Ca2LaFeO6 (Fm-3m)

Ca2LaFeO6 was derived from Ba2ScFeO6 (Fm-3m) by replacing Sc by La, then replacing Ba by Ca.

Method
HSE06: hybrid DFT (our DFT code), gave the structure
G0W0@r2SCAN: many-body GW (VASP), at the HSE06 geometry
r2SCAN: meta-GGA DFT (our DFT code), relaxed for itself

Computing times, on virtual CPUs of a shared AMD EPYC server
Method | k-points | One run
HSE06 (our DFT code) | 5×5×5 | 92 s on 4 CPUs
r2SCAN (our DFT code) | 5×5×5 | 45 s on 1 CPU
r2SCAN+SOC (VASP) | 5×5×5 | not given
SCAN (VASP) | 5×5×5 | not given
r2SCANh (VASP) | 3×3×3 | not given
G0W0@r2SCAN (VASP) | 4×4×4 | not given
evGW0@r2SCAN (VASP) | 2×2×2 | not given
PBEsol+DMFT (w2dynamics) | 10×10×10 | not given
One run is the wall time to compute the 10-atom cell from scratch, at fixed geometry with those k-points, plus any analysis of its bands, orbitals and charges, which differs between methods. Semilocal runs correct the energies, forces and stresses of r2SCANh (VASP) for a coarse k-mesh, and a single run's time leaves them out. DMFT's k-points and times are for primitive cells, which can have fewer atoms, and one run covers its bands and all the iterations of its loop.

A machine-learned potential finds that this structure, once disturbed, distorts and gains at least 170 meV per atom. The G0W0@r2SCAN gap is rough, as its basis and k-mesh aren't fully converged. Bulk Ca2LaFeO6 was computed with parallel spins. At its relaxed geometry under PBEsol, the lower of two antiparallel starts ends about 40 meV per magnetic atom lower, so the moment, gap and stability given are not the ground state's.

Structure
Cubic, Fm-3m (No. 225), with a = 8.172 Å
O 24e (0, 0, 0.223)
La 4b (0, 0, 1/2)
Fe 4a (0, 0, 0)
Ca 8c (1/4, 1/4, 1/4)

La has 6 O at 2.26 Å; Fe has 6 O at 1.82 Å.

Stability
At 0 K, HSE06 finds it unstable in this magnetic order.

Properties
Property | HSE06 | G0W0@r2SCAN | r2SCAN
Band gap (eV) | 2.47 | 2.18 | 1.05
Formation energy (eV/atom) | −2.202 | n/a | −2.439
Spin moment per atom (μB) | 0.30 | n/a | 0.30
Volume per atom (Å³) | 13.64 | n/a | 13.72
Highest TO phonon at Γ (cm⁻¹) | 787 | n/a | 791

The self-consistent evGW0@r2SCAN in the program VASP gives a band gap of 2.59 eV. PBEsol in our DFT code disagrees on the band gap, giving 0.39 eV. Dynamical mean-field theory (PBEsol+DMFT in w2dynamics; U = 7.2 eV and J = 0.82 eV on Fe d; a static U of 8 eV on O p; no 4f states) describes the paramagnet at 600 K. Such results depend on U and J, and a gap is typically 0.6 eV off. The paramagnet is an insulator, whose states are 9% Fe d just below the gap and 84% just above. It has a gap of about 2.0 eV and unscreened d moments of up to 2.9 μB.